Relaxed structures: Mg2LaZn4

One point defect at a time was put into Mg2LaZn4: Mg vacancy; La vacancy; La interstitial. The perfect cell has 28 atoms. Its lattice was held, and the atoms relaxed.

Mg2LaZn4 (I4/mmm), relaxed in r2SCAN:
{"group": "I4/mmm", "cell": {"a": 6.958, "c": 5.598}, "sites": [["La", "2a", 0, 0, 0], ["Mg", "4d", 0, 0.5, 0.25], ["Zn", "8h", 0.1867, 0.1867, 0.5]]}

Mg2LaZn4 (I4/mmm), relaxed in PBEsol:
{"group": "I4/mmm", "cell": {"a": 6.913, "c": 5.528}, "sites": [["La", "2a", 0, 0, 0], ["Mg", "4d", 0, 0.5, 0.25], ["Zn", "8h", 0.1873, 0.1873, 0.5]]}

Mg2LaZn4 (I4/mmm), relaxed in r2SCAN+rVV10:
{"group": "I4/mmm", "cell": {"a": 6.932, "c": 5.564}, "sites": [["La", "2a", 0, 0, 0], ["Mg", "4d", 0, 0.5, 0.25], ["Zn", "8h", 0.1868, 0.1868, 0.5]]}

A neutral Mg vacancy in Mg2LaZn4 (I4/mmm), 28-atom cell, relaxed in r2SCAN:
{"group": "I-42m", "cell": {"a": 9.84, "c": 11.195}, "sites": [["La", "8i", 0.2456, 0.2456, 0.6587], ["Mg", "2b", 0, 0, 0.5], ["Mg", "4c", 0, 0.5, 0], ["Mg", "4d", 0, 0.5, 0.25], ["Mg", "4e", 0, 0, 0.2276], ["Zn", "16j", 0.0633, 0.2453, 0.8994], ["Zn", "16j", 0.067, 0.2504, 0.3935]]}

A neutral Mg vacancy in Mg2LaZn4 (I4/mmm), 28-atom cell, relaxed in PBEsol:
{"group": "I-42m", "cell": {"a": 9.777, "c": 11.055}, "sites": [["La", "8i", 0.2458, 0.2458, 0.6541], ["Mg", "2b", 0, 0, 0.5], ["Mg", "4c", 0, 0.5, 0], ["Mg", "4d", 0, 0.5, 0.25], ["Mg", "4e", 0, 0, 0.2271], ["Zn", "16j", 0.0626, 0.2458, 0.8969], ["Zn", "16j", 0.0659, 0.2501, 0.3898]]}

A neutral Mg vacancy in Mg2LaZn4 (I4/mmm), 28-atom cell, relaxed in r2SCAN+rVV10:
{"group": "I-42m", "cell": {"a": 9.804, "c": 11.128}, "sites": [["La", "8i", 0.2458, 0.2458, 0.6572], ["Mg", "2b", 0, 0, 0.5], ["Mg", "4c", 0, 0.5, 0], ["Mg", "4d", 0, 0.5, 0.25], ["Mg", "4e", 0, 0, 0.2276], ["Zn", "16j", 0.0632, 0.2454, 0.8987], ["Zn", "16j", 0.0667, 0.2503, 0.3925]]}

A neutral La vacancy in Mg2LaZn4 (I4/mmm), 28-atom cell, relaxed in r2SCAN (doubtful: the result may have an error that comes from the set-up or the analysis):
{"group": "I4/mmm", "cell": {"a": 9.84, "c": 11.195}, "sites": [["La", "2b", 0, 0, 0.5], ["La", "4d", 0, 0.5, 0.25], ["Mg", "16m", 0.2381, 0.2381, 0.3732], ["Zn", "8i", 0, 0.2983, 0], ["Zn", "8j", 0, 0.3228, 0.5], ["Zn", "16n", 0, 0.1808, 0.2202]]}

A neutral La vacancy in Mg2LaZn4 (I4/mmm), 28-atom cell, relaxed in PBEsol (doubtful: the result may have an error that comes from the set-up or the analysis):
{"group": "I4/mmm", "cell": {"a": 9.777, "c": 11.055}, "sites": [["La", "2b", 0, 0, 0.5], ["La", "4d", 0, 0.5, 0.25], ["Mg", "16m", 0.2377, 0.2377, 0.3733], ["Zn", "8i", 0, 0.2971, 0], ["Zn", "8j", 0, 0.3226, 0.5], ["Zn", "16n", 0, 0.1818, 0.2217]]}

A neutral La vacancy in Mg2LaZn4 (I4/mmm), 28-atom cell, relaxed in r2SCAN+rVV10 (doubtful: the result may have an error that comes from the set-up or the analysis):
{"group": "I4/mmm", "cell": {"a": 9.804, "c": 11.128}, "sites": [["La", "2b", 0, 0, 0.5], ["La", "4d", 0, 0.5, 0.25], ["Mg", "16m", 0.2383, 0.2383, 0.3733], ["Zn", "8i", 0, 0.2972, 0], ["Zn", "8j", 0, 0.3232, 0.5], ["Zn", "16n", 0, 0.1809, 0.2208]]}

A neutral La interstitial in Mg2LaZn4 (I4/mmm), 28-atom cell, relaxed in r2SCAN:
{"group": "Fmm2", "cell": {"a": 11.195, "b": 13.916, "c": 13.916}, "sites": [["La", "4a", 0, 0, 0.1397], ["La", "4a", 0, 0, 0.4869], ["La", "4a", 0, 0, 0.9379], ["La", "8b", 0.25, 0.25, 0.2593], ["Mg", "8d", 0.1244, 0, 0.7313], ["Mg", "8d", 0.1514, 0, 0.2961], ["Mg", "16e", 0.1241, 0.2465, 0.5001], ["Zn", "8c", 0, 0.1367, 0.6422], ["Zn", "8c", 0, 0.1503, 0.3368], ["Zn", "8c", 0, 0.1697, 0.822], ["Zn", "8c", 0, 0.1962, 0.1632], ["Zn", "16e", 0.2374, 0.0997, 0.9207], ["Zn", "16e", 0.2416, 0.095, 0.0989]]}

A neutral La interstitial in Mg2LaZn4 (I4/mmm), 28-atom cell, relaxed in PBEsol:
{"group": "Fmm2", "cell": {"a": 11.055, "b": 13.826, "c": 13.826}, "sites": [["La", "4a", 0, 0, 0.1384], ["La", "4a", 0, 0, 0.4872], ["La", "4a", 0, 0, 0.9385], ["La", "8b", 0.25, 0.25, 0.2592], ["Mg", "8d", 0.1248, 0, 0.7325], ["Mg", "8d", 0.1499, 0, 0.2959], ["Mg", "16e", 0.124, 0.2464, 0.4997], ["Zn", "8c", 0, 0.1364, 0.6421], ["Zn", "8c", 0, 0.1505, 0.3374], ["Zn", "8c", 0, 0.1694, 0.8226], ["Zn", "8c", 0, 0.1956, 0.163], ["Zn", "16e", 0.2373, 0.0998, 0.9199], ["Zn", "16e", 0.2418, 0.0954, 0.0993]]}

A neutral La interstitial in Mg2LaZn4 (I4/mmm), 28-atom cell, relaxed in r2SCAN+rVV10:
{"group": "Fmm2", "cell": {"a": 11.128, "b": 13.865, "c": 13.865}, "sites": [["La", "4a", 0, 0, 0.1398], ["La", "4a", 0, 0, 0.4868], ["La", "4a", 0, 0, 0.9385], ["La", "8b", 0.25, 0.25, 0.2592], ["Mg", "8d", 0.1243, 0, 0.732], ["Mg", "8d", 0.1514, 0, 0.2957], ["Mg", "16e", 0.124, 0.2467, 0.4999], ["Zn", "8c", 0, 0.1366, 0.6423], ["Zn", "8c", 0, 0.1503, 0.3368], ["Zn", "8c", 0, 0.1695, 0.8224], ["Zn", "8c", 0, 0.196, 0.1627], ["Zn", "16e", 0.2378, 0.0996, 0.9205], ["Zn", "16e", 0.2423, 0.095, 0.0991]]}
